Relaxed structures: Mn2V2O7

One point defect at a time was put into Mn2V2O7: O vacancy (4-fold site); V vacancy; V-on-Mn antisite. The perfect cell has 66 atoms. Its lattice was held, and the atoms relaxed.

Mn2V2O7 (P-1), spin-polarized, relaxed in r2SCAN:
{"group": "P-1", "cell": {"a": 4.994, "b": 5.405, "c": 5.405, "alpha": 107.17, "beta": 97.2, "gamma": 97.2}, "sites": [["Mn", "2i", 0.0001, 0.1877, 0.8121], ["O", "1h", 0.5, 0.5, 0.5], ["O", "2i", 0.2054, 0.5649, 0.8941], ["O", "2i", 0.2054, 0.8943, 0.5649], ["O", "2i", 0.2793, 0.0805, 0.0805], ["V", "2i", 0.3975, 0.7446, 0.7446]]}

Mn2V2O7 (P-1), spin-polarized, relaxed in PBEsol:
{"group": "P-1", "cell": {"a": 5.008, "b": 5.326, "c": 5.326, "alpha": 108.26, "beta": 96.68, "gamma": 96.68}, "sites": [["Mn", "2i", 0, 0.814, 0.1859], ["O", "1h", 0.5, 0.5, 0.5], ["O", "2i", 0.1988, 0.8937, 0.5584], ["O", "2i", 0.1993, 0.5583, 0.8943], ["O", "2i", 0.2763, 0.0744, 0.0745], ["V", "2i", 0.3923, 0.7496, 0.7497]]}

A neutral O vacancy (4-fold site) in Mn2V2O7 (P-1), 66-atom cell, spin-polarized, relaxed in r2SCAN:
65
Lattice="2.4815 8.0486 5.447 -8.6165 -0.1743 -5.1316 -0.3463 -3.2507 10.0435" pbc="T T T"
Mn -7.64 0.6 -4.15
O -7.765 1.194 -2.255
V -7.506 2.522 -1.199
Mn -7.81 -0.663 -1.04
O -5.942 2.566 -0.469
O -5.832 -0.71 -0.423
O -7.839 0.983 0.309
O -3.862 1.463 0.621
O -4.064 4.764 0.615
O -1.187 0.562 0.771
Mn -5.811 0.904 0.974
Mn -2.003 4.656 1.14
V -5.424 5.373 1.524
V -2.504 1.268 1.635
O -5.867 -0.954 2.21
O -2.071 2.783 2.309
O -5.113 6.767 2.47
O -5.656 4.116 2.708
O 1.236 4.052 2.772
O -6.204 1.501 2.925
O -3.067 0.291 2.997
O -2.308 5.275 3.052
V -2.612 -1.287 3.751
V -5.876 2.874 3.918
Mn -6.444 -0.29 4.048
V -2.009 6.63 4.073
Mn -2.384 3.451 4.242
O -1.06 -1.127 4.456
O -8.287 -1.03 4.541
Mn 1.441 7.283 4.5
O -4.327 2.881 4.684
O -0.447 6.638 4.769
O -0.331 3.338 4.858
O -5.949 -1.871 5.382
O -6.155 1.208 5.518
O -2.314 5.08 5.647
O -2.233 1.742 5.666
O 1.685 5.587 5.826
O -5.196 5.707 5.961
Mn -4.158 1.366 6.156
Mn -0.24 4.954 6.163
V -4.524 -2.059 6.301
V -0.644 1.786 6.328
V -3.641 5.729 6.642
O -4.177 -0.575 7.074
O -4.698 -3.32 7.443
O -0.688 0.353 7.428
O -0.412 3.032 7.451
O -3.749 4.421 7.811
O -1.485 -2.195 7.954
O -4.4 1.824 8.09
O -0.452 5.508 8.076
V -1.092 -0.705 8.711
V -4.066 3.22 9.04
Mn -4.419 -0.069 9.192
Mn -0.639 3.681 9.367
O -2.384 0.02 9.577
O -2.557 3.188 9.858
O 1.399 3.738 9.95
O -5.44 3.911 9.881
O -0.676 5.566 10.682
O -0.434 2.057 10.814
Mn 1.495 5.279 11.437
V 1.086 2.035 11.629
O 1.409 3.445 12.569

A neutral O vacancy (4-fold site) in Mn2V2O7 (P-1), 66-atom cell, spin-polarized, relaxed in PBEsol:
65
Lattice="2.4074 8.0094 5.4458 -8.6058 -0.1504 -5.0521 -0.304 -3.1002 9.8275" pbc="T T T"
Mn -7.628 0.604 -4.074
O -7.766 1.224 -2.227
V -7.517 2.559 -1.161
Mn -7.791 -0.598 -1.015
O -5.838 -0.66 -0.422
O -5.931 2.575 -0.448
O -7.832 1.019 0.313
O -3.92 1.486 0.61
O -4.079 4.786 0.625
O -1.175 0.62 0.698
Mn -5.825 0.948 0.949
Mn -2.056 4.646 1.166
V -5.475 5.467 1.511
V -2.509 1.33 1.58
O -5.859 -0.836 2.168
O -2.093 2.827 2.333
O -5.169 6.827 2.55
O -5.684 4.194 2.693
O -6.205 1.563 2.836
O -3.07 0.348 2.939
O -2.336 5.257 3.036
V -2.604 -1.204 3.679
V -5.872 2.93 3.868
Mn -6.398 -0.178 3.963
V -2.066 6.613 4.09
Mn -2.393 3.497 4.214
O -1.033 -1.031 4.331
O -8.214 -0.885 4.476
Mn 1.37 7.246 4.516
O -4.292 2.947 4.616
O -0.348 3.391 4.795
O -0.487 6.641 4.778
O -5.927 -1.736 5.221
O -6.119 1.32 5.394
O -2.253 1.829 5.574
O -2.342 5.095 5.607
O 1.57 5.58 5.784
O -5.287 5.775 5.888
Mn -4.142 1.448 6.03
V -4.473 -1.896 6.124
Mn -0.296 4.958 6.121
V -0.65 1.853 6.248
V -3.706 5.8 6.576
O -4.123 -0.418 6.934
O -4.654 -3.157 7.266
O -0.747 0.474 7.376
O -0.407 3.145 7.357
O -7.67 0.776 7.518
O -1.432 -2.101 7.769
O -3.847 4.518 7.752
O -4.406 1.904 7.925
O -0.471 5.565 7.977
V -1.091 -0.636 8.63
Mn -4.394 0.079 9.028
V -4.086 3.268 8.953
Mn -0.637 3.744 9.246
O -2.413 0.108 9.489
O -2.512 3.275 9.689
O -5.496 3.99 9.819
O 1.358 3.776 9.856
O -0.471 2.148 10.641
O -0.672 5.579 10.567
Mn 1.453 5.327 11.302
V 1.096 2.188 11.39
O 1.384 3.558 12.425

A neutral V vacancy in Mn2V2O7 (P-1), 66-atom cell, spin-polarized, relaxed in r2SCAN:
65
Lattice="2.4815 8.0486 5.447 -8.6165 -0.1743 -5.1316 -0.3463 -3.2507 10.0435" pbc="T T T"
Mn -7.632 0.592 -4.17
O -7.928 1.314 -2.188
Mn -8.004 -0.561 -1.038
Mn -4.145 3.1 -0.788
O -5.843 -0.477 -0.559
O -6.227 2.773 -0.448
O -0.799 0.832 0.258
O -4.175 1.621 0.257
O -7.845 0.863 0.558
Mn -5.869 1.154 0.661
O -4.143 4.652 0.65
Mn -2.057 4.628 1.138
V -5.464 5.441 1.545
O -5.962 -1.132 2.157
O -2.039 3.234 2.308
O -5.245 6.946 2.404
O -2.797 0.136 2.574
O -5.947 1.622 2.717
O -5.504 4.301 2.888
O -2.366 5.577 2.955
V -2.86 -1.053 3.613
V 0.919 2.963 3.745
Mn -6.338 -0.174 3.894
V -5.65 2.862 3.881
Mn -2.4 3.844 3.952
V -1.951 6.893 4.075
O -1.274 -1.129 4.402
Mn 1.377 7.189 4.53
O -4.041 2.779 4.557
O -0.476 3.551 4.614
O -7.902 -1.177 4.747
O -4.299 -0.652 4.728
O -7.071 3.484 4.807
O -0.519 6.59 4.978
O -6.072 1.315 5.392
O -2.502 4.987 5.587
O -6.03 -2.571 5.815
O -5.274 5.716 5.872
O 1.61 5.512 5.981
Mn -4.062 1.049 6.092
V -4.478 -2.06 6.191
O -2.048 1.197 6.294
Mn -0.38 4.888 6.267
V -3.785 5.554 6.667
V -0.496 1.455 6.869
O -4.375 -0.747 7.304
O -0.347 3.082 7.423
O -7.643 0.705 7.474
O -4.225 -3.231 7.641
O -1.367 -1.826 7.761
O -3.927 4.186 7.785
O -4.492 1.561 8.128
O -0.145 0.491 8.236
O -0.68 5.516 8.156
V -4.134 2.982 9.03
V -1.043 -0.989 9.166
Mn -0.666 3.741 9.344
O -2.385 0.033 9.658
O -2.596 2.916 9.824
O -5.492 3.635 9.896
O -0.418 2.152 10.798
O -0.645 5.181 10.842
Mn 1.377 5.394 11.301
V 1.154 2.245 11.438
O 1.341 3.556 12.548

A neutral V vacancy in Mn2V2O7 (P-1), 66-atom cell, spin-polarized, relaxed in PBEsol:
65
Lattice="2.4074 8.0094 5.4458 -8.6058 -0.1504 -5.0521 -0.304 -3.1002 9.8275" pbc="T T T"
O -7.928 1.313 -2.164
Mn -7.966 -0.497 -1.033
Mn -4.132 3.043 -0.727
O -5.881 -0.537 -0.395
O -6.113 2.76 -0.438
O -0.807 0.772 0.235
O -4.157 1.563 0.332
O -7.845 1.042 0.461
Mn -5.857 1.179 0.724
O -4.092 4.702 0.678
V -5.465 5.473 1.56
O -6.014 -0.979 2.196
O -2.018 3.27 2.328
O -2.659 0.244 2.458
O -5.286 6.969 2.468
O -5.952 1.646 2.7
O -5.485 4.311 2.873
O -2.466 5.559 3.007
V -2.801 -0.933 3.501
V 0.905 2.88 3.818
Mn -6.234 -0.125 3.914
V -5.661 2.892 3.878
Mn -2.414 3.856 3.954
V -2.046 6.792 4.193
O -1.227 -1.034 4.332
Mn 1.368 7.105 4.546
O -7.928 -0.967 4.595
O -4.239 -0.483 4.562
O -4.039 2.805 4.568
O -0.506 3.545 4.687
O -0.495 6.549 4.961
O -6.087 1.368 5.334
O -2.497 5.072 5.542
O -6.024 -2.307 5.593
Mn -7.932 -2.471 5.71
O -5.391 5.801 5.825
O 1.574 5.465 5.93
Mn -4.069 1.149 5.979
V -4.437 -1.965 6.089
O -2.105 1.371 6.071
Mn -0.403 4.902 6.2
V -3.843 5.727 6.571
V -0.556 1.619 6.669
O -4.292 -0.568 7.107
O -7.673 0.84 7.429
O -0.39 3.224 7.357
O -4.339 -3.074 7.498
O -1.379 -1.746 7.528
O -3.962 4.325 7.653
O -4.475 1.683 7.95
O -0.29 0.613 7.987
O -0.681 5.592 8.007
V -1.082 -0.886 8.937
V -4.129 3.099 8.877
Mn -0.667 3.847 9.238
O -2.457 0.104 9.426
O -2.54 3.071 9.623
O 1.486 3.708 9.817
O -5.508 3.774 9.756
O -0.489 2.222 10.655
O -0.651 5.254 10.684
Mn -2.388 1.551 10.949
Mn 1.318 5.431 11.145
V 1.11 2.312 11.301
O 1.295 3.661 12.397

A neutral V-on-Mn antisite in Mn2V2O7 (P-1), 66-atom cell, spin-polarized, relaxed in r2SCAN:
66
Lattice="2.4815 8.0486 5.447 -8.6165 -0.1743 -5.1316 -0.3463 -3.2507 10.0435" pbc="T T T"
Mn -7.599 0.586 -4.15
O -4.364 0.026 -2.381
O -7.93 1.252 -2.174
V -7.495 2.649 -1.303
Mn -7.982 -0.628 -1.03
O -5.912 -0.71 -0.387
O -6.008 2.392 -0.4
O -1.029 0.81 0.331
O -7.916 0.83 0.575
O -4.171 4.651 0.692
O -4.032 1.119 0.85
V -5.869 0.876 0.982
Mn -2.114 4.675 1.154
V -2.404 1.517 1.302
V -5.443 5.387 1.645
O -6.027 -0.781 2.11
O -2.183 2.882 2.336
O -5.089 6.887 2.434
O -2.258 0.189 2.567
O -6.09 1.832 2.589
O -5.682 4.392 3.007
O -2.313 5.381 3.07
V -2.701 -1.009 3.67
V -5.829 2.838 3.943
Mn -6.174 -0.513 4.126
V -2.013 6.664 4.138
Mn -2.326 3.433 4.279
O -8.122 -1.034 4.475
O -4.103 -0.383 4.518
O -1.244 -1.173 4.601
O -4.241 2.794 4.632
O -0.217 3.513 4.685
O -0.429 6.615 4.795
O -6.189 1.232 5.289
O -5.983 -2.081 5.546
O -2.344 5.107 5.641
O -2.094 1.755 5.659
O -5.243 5.613 5.894
O 1.682 5.596 5.928
Mn -4.07 1.16 5.995
Mn -0.259 4.974 6.249
V -4.474 -2.105 6.372
V -0.661 1.662 6.589
V -3.706 5.803 6.56
O -4.166 -0.616 7.194
O -0.389 3.146 7.409
O -7.395 0.551 7.544
O -1.295 -2.167 7.809
O -0.997 0.53 7.846
O -3.682 4.582 7.849
O -4.384 1.889 7.948
O -0.571 5.633 8.192
V -1.092 -0.903 8.925
V -4.056 3.269 8.919
Mn -4.543 0.048 9.107
Mn -0.705 3.779 9.361
O -2.569 -0.306 9.81
O -2.596 3.07 9.81
O -5.428 3.857 9.796
O 1.316 3.602 9.983
O -0.5 1.935 10.912
O -0.694 5.234 10.912
Mn 1.397 5.236 11.349
V 1.093 2.07 11.46
O 1.339 3.397 12.53
Mn 1.134 3.96 14.486

A neutral V-on-Mn antisite in Mn2V2O7 (P-1), 66-atom cell, spin-polarized, relaxed in PBEsol:
66
Lattice="2.4074 8.0094 5.4458 -8.6058 -0.1504 -5.0521 -0.304 -3.1002 9.8275" pbc="T T T"
Mn -7.63 0.613 -4.07
O -4.277 -0.022 -2.454
O -7.921 1.264 -2.169
V -7.53 2.59 -1.15
Mn -7.915 -0.579 -0.999
O -5.875 -0.6 -0.402
O -5.923 2.431 -0.38
O -1.041 0.792 0.383
O -7.836 0.967 0.443
O -4.135 4.753 0.577
O -4.041 1.162 0.839
V -5.849 0.94 0.957
Mn -2.118 4.665 1.171
V -2.405 1.502 1.349
V -5.476 5.502 1.535
O -5.99 -0.695 2.1
O -2.165 2.926 2.33
O -6.145 1.82 2.537
O -5.202 6.921 2.523
O -2.363 0.281 2.633
O -5.602 4.356 2.824
O -2.376 5.326 3.065
V -2.705 -1.028 3.7
V -5.839 2.937 3.844
Mn -6.188 -0.374 4.066
V -2.06 6.653 4.123
Mn -2.374 3.497 4.238
O -8.083 -0.888 4.412
O -1.154 -1.088 4.513
O -4.155 -0.354 4.536
O -4.253 2.863 4.573
O -0.313 3.432 4.795
O -0.461 6.605 4.79
O -6.178 1.316 5.25
O -6.019 -1.968 5.426
O -2.192 1.828 5.581
O -2.376 5.121 5.629
O -5.295 5.699 5.807
Mn -4.11 1.265 5.892
O 1.564 5.574 5.865
V -4.438 -1.909 6.142
Mn -0.334 5 6.195
V -0.656 1.83 6.38
V -3.755 5.843 6.543
O -4.178 -0.468 7.096
O -0.44 3.23 7.382
O -7.524 0.746 7.526
O -1.297 -2.073 7.644
O -0.88 0.588 7.585
O -4.377 1.976 7.777
O -3.838 4.644 7.809
O -0.587 5.663 8.069
V -1.066 -0.744 8.723
Mn -4.469 0.196 8.936
V -4.091 3.283 8.882
Mn -0.675 3.819 9.278
O -2.532 -0.119 9.609
O -2.531 3.195 9.652
O 1.329 3.72 9.818
O -5.506 3.94 9.781
O -0.512 2.093 10.706
O -0.666 5.377 10.661
Mn 1.39 5.3 11.219
V 1.092 2.167 11.326
O 1.368 3.546 12.363
Mn 1.093 4.119 14.27
